Relaxed structures: ZnSnO3

A uniaxial stress strained ZnSnO3 along [010]. Positive strain is tensile. Indices refer to the conventional cell of the ordered crystal (C2/m). The atoms and the rest of the lattice relaxed, so that the only stress is the imposed one.

ZnSnO3 (C2/m), -2% uniaxial strain along [010], relaxed in PBEsol (VASP):
{"group": "C2/m", "cell": {"a": 12.991, "b": 3.176, "c": 6.08, "beta": 103.87}, "sites": [["O", "4i", 0.0016, 0.5, 0.7423], ["O", "4i", 0.1686, 0, 0.1036], ["O", "4i", 0.1755, 0, 0.558], ["Sn", "4i", 0.1549, 0.5, 0.3064], ["Zn", "4i", 0.0855, 0, 0.7859]]}

ZnSnO3 (C2/m), -1% uniaxial strain along [010], relaxed in PBEsol (VASP):
{"group": "C2/m", "cell": {"a": 12.932, "b": 3.208, "c": 6.073, "beta": 103.99}, "sites": [["O", "4i", 0.0022, 0.5, 0.7429], ["O", "4i", 0.1683, 0, 0.104], ["O", "4i", 0.1753, 0, 0.5572], ["Sn", "4i", 0.1552, 0.5, 0.3054], ["Zn", "4i", 0.0849, 0, 0.7851]]}

ZnSnO3 (C2/m), +1% uniaxial strain along [010], relaxed in PBEsol (VASP):
{"group": "C2/m", "cell": {"a": 12.803, "b": 3.273, "c": 6.058, "beta": 104.1}, "sites": [["O", "4i", 0.0035, 0.5, 0.7441], ["O", "4i", 0.1677, 0, 0.1051], ["O", "4i", 0.1748, 0, 0.5558], ["Sn", "4i", 0.1556, 0.5, 0.304], ["Zn", "4i", 0.084, 0, 0.7847]]}

ZnSnO3 (C2/m), +2% uniaxial strain along [010], relaxed in PBEsol (VASP):
{"group": "C2/m", "cell": {"a": 12.738, "b": 3.305, "c": 6.051, "beta": 104.18}, "sites": [["O", "4i", 0.0042, 0.5, 0.7447], ["O", "4i", 0.1674, 0, 0.1057], ["O", "4i", 0.1745, 0, 0.5551], ["Sn", "4i", 0.1557, 0.5, 0.3032], ["Zn", "4i", 0.0836, 0, 0.7845]]}

ZnSnO3 (C2/m), +2% uniaxial strain along [010], other dimensions held, relaxed in PBEsol (VASP):
{"group": "C2/m", "cell": {"a": 12.867, "b": 3.305, "c": 6.065, "beta": 104.04}, "sites": [["O", "4i", 0.0032, 0.5, 0.7428], ["O", "4i", 0.1654, 0, 0.106], ["O", "4i", 0.1753, 0, 0.5574], ["Sn", "4i", 0.1555, 0.5, 0.3049], ["Zn", "4i", 0.0826, 0, 0.7845]]}
